Relaxed structures: La2Ir2AlGa2

Superlattices of La2Ir2AlGa2 and Y2Ir2AlGa2 were built with (001) interfaces. Each has n planes of La and then n of Y, and n was varied. Indices refer to the conventional cell of the ordered crystal (Cm). Each stands free: its atoms and lattice relaxed, so the two kinds of layer share one in-plane lattice. The two pure crystals are given unstrained, in the same structure.

LaYIr2AlGa2 (Cm), 1 + 1 superlattice, relaxed in PBEsol:
{"group": "Cm", "cell": {"a": 10.137, "b": 4.155, "c": 7.113, "beta": 115.45}, "sites": [["Al", "2a", 0.1458, 0, 0.4443], ["Ga", "2a", 0.368, 0.5, 0.5657], ["Ga", "2a", 0.495, 0.5, 0.9962], ["Ir", "2a", 0.1284, 0.5, 0.2117], ["Ir", "2a", 0.3661, 0, 0.7949], ["La", "2a", 0.3522, 0, 0.2254], ["Y", "2a", 0.1447, 0.5, 0.7618]]}

LaYIr2AlGa2 (Cm), 2 + 2 superlattice, relaxed in r2SCAN:
{"group": "Cm", "cell": {"a": 10.373, "b": 4.143, "c": 13.557, "beta": 107.55}, "sites": [["Al", "2a", 0.4253, 0, 0.2794], ["Al", "2a", 0.4353, 0.5, 0.7821], ["Ga", "2a", 0.0015, 0, 0.0071], ["Ga", "2a", 0.0744, 0.5, 0.7183], ["Ga", "2a", 0.0868, 0, 0.2219], ["Ga", "2a", 0.4919, 0, 0.4927], ["Ir", "2a", 0.0226, 0, 0.3918], ["Ir", "2a", 0.0296, 0.5, 0.8983], ["Ir", "2a", 0.4622, 0.5, 0.5983], ["Ir", "2a", 0.4682, 0, 0.1052], ["La", "2a", 0.2461, 0, 0.889], ["La", "2a", 0.2547, 0, 0.6135], ["Y", "2a", 0.2353, 0.5, 0.3804], ["Y", "2a", 0.2661, 0.5, 0.122]]}

LaYIr2AlGa2 (Cm), 2 + 2 superlattice, relaxed in PBEsol:
{"group": "Cm", "cell": {"a": 10.169, "b": 4.145, "c": 13.466, "beta": 107.83}, "sites": [["Al", "2a", 0.4193, 0, 0.2791], ["Al", "2a", 0.4289, 0.5, 0.7818], ["Ga", "2a", 0.002, 0, 0.0065], ["Ga", "2a", 0.0797, 0.5, 0.7189], ["Ga", "2a", 0.0907, 0, 0.2223], ["Ga", "2a", 0.4926, 0, 0.4934], ["Ir", "2a", 0.022, 0, 0.3916], ["Ir", "2a", 0.0288, 0.5, 0.8985], ["Ir", "2a", 0.4651, 0.5, 0.5992], ["Ir", "2a", 0.4701, 0, 0.1059], ["La", "2a", 0.2446, 0, 0.889], ["La", "2a", 0.2556, 0, 0.6125], ["Y", "2a", 0.2345, 0.5, 0.3811], ["Y", "2a", 0.2661, 0.5, 0.1203]]}

Y2Ir2AlGa2 (Cm), relaxed in PBEsol:
{"group": "Cm", "cell": {"a": 9.975, "b": 4.115, "c": 6.92, "beta": 114.13}, "sites": [["Al", "2a", 0.3592, 0.5, 0.5579], ["Ga", "2a", 0.0028, 0, 0.0003], ["Ga", "2a", 0.1322, 0, 0.4442], ["Ir", "2a", 0.1377, 0.5, 0.2017], ["Ir", "2a", 0.3668, 0, 0.7931], ["Y", "2a", 0.148, 0.5, 0.7744], ["Y", "2a", 0.3532, 0, 0.2282]]}
